Ge4Bi3SbS4Te6 (Cm)

Ge4Bi3SbS4Te6 was built from Ge2Bi2S2Te3 (R3m; itself made from Ge2Bi2Te5 by substitution) by replacing 25% of the Bi by Sb in an ordered pattern.

Structure relaxed by rev-vdW-DF2 in the program VASP. Also run on that structure: the hybrid HSE06 (VASP) and r2SCAN+rVV10 (VASP).

Computing times, on virtual CPUs of a shared Intel Xeon server
Method | k-points | One run
rev-vdW-DF2 (VASP) | 5×3×5 | 3.5 min on 16 CPUs
r2SCAN+rVV10 (VASP) | 5×3×5 | 7.3 min on 8 CPUs
HSE06 (VASP) | 3×2×3 | 14 min on 16 CPUs
One run is the wall time to compute the 18-atom cell from scratch, at fixed geometry with those k-points, plus any analysis of its bands, orbitals and charges, which differs between methods.

Spin-orbit coupling is left out of the properties listed below, though the crystal holds Bi, Sb and Te. The formation energy's elemental references include the S8 molecule.

The crystal is monoclinic (Cm). Its primitive cell in POSCAR format:
Ge4Bi3SbS4Te6
1.0
-2.0679 -3.5818 0
6.2036 -3.5816 0.0034
-2.0609 -1.198 17.2603
S Ge Te Sb Bi
4 4 6 1 3
Direct
0.0165 0.9991 0.9669
0.5154 0.4908 0.9693
0.0963 0.3019 0.8074
0.596 0.8003 0.8081
0.1246 0.9581 0.7509
0.6247 0.458 0.7505
0.2337 0.2555 0.5326
0.7332 0.7568 0.5336
0.9134 0.7035 0.1733
0.4117 0.1873 0.1766
0.6905 0.1036 0.6189
0.1906 0.6038 0.6187
0.2976 0.9013 0.4049
0.7978 0.3988 0.4043
0.8496 0.0518 0.3009
0.3544 0.5472 0.2912
0.4793 0.8399 0.0415
0.9748 0.3423 0.0503

Property | rev-vdW-DF2 | HSE06 | r2SCAN+rVV10
Band gap (eV) | 0.43 | 0.78 | 0.62
Formation energy (eV/atom) | −0.182 | n/a | n/a
Volume per atom (Å³) | 28.41 | n/a | n/a
Harmonic-mean hole mass (m_e) | 0.38 | n/a | 0.39

In rev-vdW-DF2 the gap is nearly direct in this ordered cell; the valence edge is mainly S p and Te p.